Computed properties of HfZrW2N4 (P-6m2)

HfZrW2N4 was built from HfWN2 (P-6m2; itself made from NbN by substitution) by making a 1 + 1 superlattice of Hf and Zr (0001) planes (on the ordered crystal's own axes).

How was it computed?
Structure relaxed by PBEsol in the program VASP. Relaxed separately: the machine-learned potential MACE-MPA-0.

Computing times, on virtual CPUs of a shared server
Method | k-points | One run
PBEsol (VASP) | 16×16×4 | 2.9 min on 1 CPU
revTPSS (VASP) | 16×16×4 | 19 min on 4 CPUs
MACE-MPA-0 | n/a | under 1 s on 1 CPU
One run is the wall time to compute the 8-atom cell from scratch, at fixed geometry with those k-points, plus any analysis of its bands, orbitals and charges, which differs between methods.

The density of states is a broadened average over interpolated bands, and can be 20% or more from the value at the Fermi level itself. The k-mesh alone can make changes of about 3% in the density of states, so its trend here is hardly resolved.

Where are the atoms?
The crystal is hexagonal (P-6m2). Its primitive cell in JSON:
{"lattice_angstrom": [[2.9248, 0.0, 0.0], [-1.4624, 2.533, 0.0], [0.0, 0.0, 11.7417]], "species": ["N", "N", "N", "N", "Zr", "Hf", "W", "W"], "fractional": [[0.3333, 0.6667, 0.3897], [0.3333, 0.6667, 0.8848], [0.3333, 0.6667, 0.1103], [0.3333, 0.6667, 0.6152], [0.6667, 0.3333, 0.25], [0.6667, 0.3333, 0.75], [0.6667, 0.3333, 0.9985], [0.6667, 0.3333, 0.5015]]}

What is known of its stability?
At 0 K, MACE-MPA-0 finds no imaginary vibration in a supercell of 32 atoms.

What does the calculation predict?
Property | PBEsol | MACE-MPA-0
Formation energy (eV/atom) | −1.101 | −0.768
Volume per atom (Å³) | 10.87 | 10.97
Bulk modulus (GPa) | n/a | 224
Density of states within 0.4 eV of E_F (states/eV per atom) | 0.19 | n/a

It has no band gap in PBEsol, and the states at the Fermi level are mainly W d, Zr d and Hf d.